Relaxed structures: BaCdSn

In BaCdSn, every Sn atom was replaced by Ga or Pb. Each began in the structure of BaCdSn, and the atoms and the lattice relaxed within its symmetry.

BaCdSn (P63/mmc), relaxed in PBEsol (our DFT code):
{"group": "P6_3/mmc", "cell": {"a": 4.919, "c": 9.352}, "sites": [["Ba", "2a", 0, 0, 0], ["Cd", "2c", "1/3", "2/3", 0.25], ["Sn", "2d", "1/3", "2/3", 0.75]]}

BaCdSn (P63/mmc), relaxed in mBEEF (VASP):
{"group": "P6_3/mmc", "cell": {"a": 4.929, "c": 9.904}, "sites": [["Ba", "2a", 0, 0, 0], ["Cd", "2c", "1/3", "2/3", 0.25], ["Sn", "2d", "1/3", "2/3", 0.75]]}

BaCdSn (P63/mmc), relaxed in r2SCAN+SOC (our DFT code):
{"group": "P6_3/mmc", "cell": {"a": 4.948, "c": 9.735}, "sites": [["Ba", "2a", 0, 0, 0], ["Cd", "2c", "1/3", "2/3", 0.25], ["Sn", "2d", "1/3", "2/3", 0.75]]}

BaCdSn (P63/mmc), relaxed in HSE06 (our DFT code):
{"group": "P6_3/mmc", "cell": {"a": 4.962, "c": 9.709}, "sites": [["Ba", "2a", 0, 0, 0], ["Cd", "2c", "1/3", "2/3", 0.25], ["Sn", "2d", "1/3", "2/3", 0.75]]}

BaCdSn (P63/mmc), relaxed in WC (SIESTA):
{"group": "P6_3/mmc", "cell": {"a": 4.946, "c": 9.056}, "sites": [["Ba", "2a", 0, 0, 0], ["Cd", "2c", "1/3", "2/3", 0.25], ["Sn", "2d", "1/3", "2/3", 0.75]]}

BaCdGa (P63/mmc), unstable to distortion according to a learned potential, relaxed in PBEsol (our DFT code):
{"group": "P6_3/mmc", "cell": {"a": 4.916, "c": 8.32}, "sites": [["Ba", "2a", 0, 0, 0], ["Cd", "2c", "1/3", "2/3", 0.25], ["Ga", "2d", "1/3", "2/3", 0.75]]}

BaCdGa (P63/mmc), unstable to distortion according to a learned potential, relaxed in r2SCAN+SOC (our DFT code):
{"group": "P6_3/mmc", "cell": {"a": 4.951, "c": 8.671}, "sites": [["Ba", "2a", 0, 0, 0], ["Cd", "2c", "1/3", "2/3", 0.25], ["Ga", "2d", "1/3", "2/3", 0.75]]}

BaCdGa (P63/mmc), unstable to distortion according to a learned potential, relaxed in HSE06 (our DFT code):
{"group": "P6_3/mmc", "cell": {"a": 5.028, "c": 8.463}, "sites": [["Ba", "2a", 0, 0, 0], ["Cd", "2c", "1/3", "2/3", 0.25], ["Ga", "2d", "1/3", "2/3", 0.75]]}

BaCdPb (P63/mmc), unstable to distortion according to a learned potential, relaxed in PBEsol (our DFT code):
{"group": "P6_3/mmc", "cell": {"a": 5.065, "c": 9.055}, "sites": [["Ba", "2a", 0, 0, 0], ["Cd", "2c", "1/3", "2/3", 0.25], ["Pb", "2d", "1/3", "2/3", 0.75]]}

BaCdPb (P63/mmc), unstable to distortion according to a learned potential, relaxed in mBEEF (VASP):
{"group": "P6_3/mmc", "cell": {"a": 5.045, "c": 9.861}, "sites": [["Ba", "2a", 0, 0, 0], ["Cd", "2c", "1/3", "2/3", 0.25], ["Pb", "2d", "1/3", "2/3", 0.75]]}

BaCdPb (P63/mmc), unstable to distortion according to a learned potential, relaxed in r2SCAN+SOC (our DFT code):
{"group": "P6_3/mmc", "cell": {"a": 5.058, "c": 9.601}, "sites": [["Ba", "2a", 0, 0, 0], ["Cd", "2c", "1/3", "2/3", 0.25], ["Pb", "2d", "1/3", "2/3", 0.75]]}

BaCdPb (P63/mmc), unstable to distortion according to a learned potential, relaxed in HSE06 (our DFT code):
{"group": "P6_3/mmc", "cell": {"a": 5.069, "c": 9.694}, "sites": [["Ba", "2a", 0, 0, 0], ["Cd", "2c", "1/3", "2/3", 0.25], ["Pb", "2d", "1/3", "2/3", 0.75]]}

BaCdPb (P63/mmc), unstable to distortion according to a learned potential, relaxed in WC (SIESTA) (doubtful: it relaxed to a cell whose proportions differ from the given one's by over 8%):
{"group": "P6_3/mmc", "cell": {"a": 5.09, "c": 8.74}, "sites": [["Ba", "2a", 0, 0, 0], ["Cd", "2c", "1/3", "2/3", 0.25], ["Pb", "2d", "1/3", "2/3", 0.75]]}

BaCdGa (P63/mmc), held on the lattice of BaCdSn, relaxed in r2SCAN (our DFT code):
{"group": "P6_3/mmc", "cell": {"a": 4.95, "c": 9.738}, "sites": [["Ba", "2a", 0, 0, 0], ["Cd", "2c", "1/3", "2/3", 0.25], ["Ga", "2d", "1/3", "2/3", 0.75]]}

BaCdGa (P63/mmc), held on the lattice of BaCdSn, relaxed in PBEsol (our DFT code):
{"group": "P6_3/mmc", "cell": {"a": 4.919, "c": 9.352}, "sites": [["Ba", "2a", 0, 0, 0], ["Cd", "2c", "1/3", "2/3", 0.25], ["Ga", "2d", "1/3", "2/3", 0.75]]}

BaCdGa (P63/mmc), held on the lattice of BaCdSn, relaxed in mBEEF (VASP):
{"group": "P6_3/mmc", "cell": {"a": 4.929, "c": 9.905}, "sites": [["Ba", "2a", 0, 0, 0], ["Cd", "2c", "1/3", "2/3", 0.25], ["Ga", "2d", "1/3", "2/3", 0.75]]}

BaCdGa (P63/mmc), held on the lattice of BaCdSn, relaxed in r2SCAN+SOC (our DFT code):
{"group": "P6_3/mmc", "cell": {"a": 4.947, "c": 9.736}, "sites": [["Ba", "2a", 0, 0, 0], ["Cd", "2c", "1/3", "2/3", 0.25], ["Ga", "2d", "1/3", "2/3", 0.75]]}

BaCdGa (P63/mmc), held on the lattice of BaCdSn, relaxed in HSE06 (our DFT code):
{"group": "P6_3/mmc", "cell": {"a": 4.961, "c": 9.711}, "sites": [["Ba", "2a", 0, 0, 0], ["Cd", "2c", "1/3", "2/3", 0.25], ["Ga", "2d", "1/3", "2/3", 0.75]]}
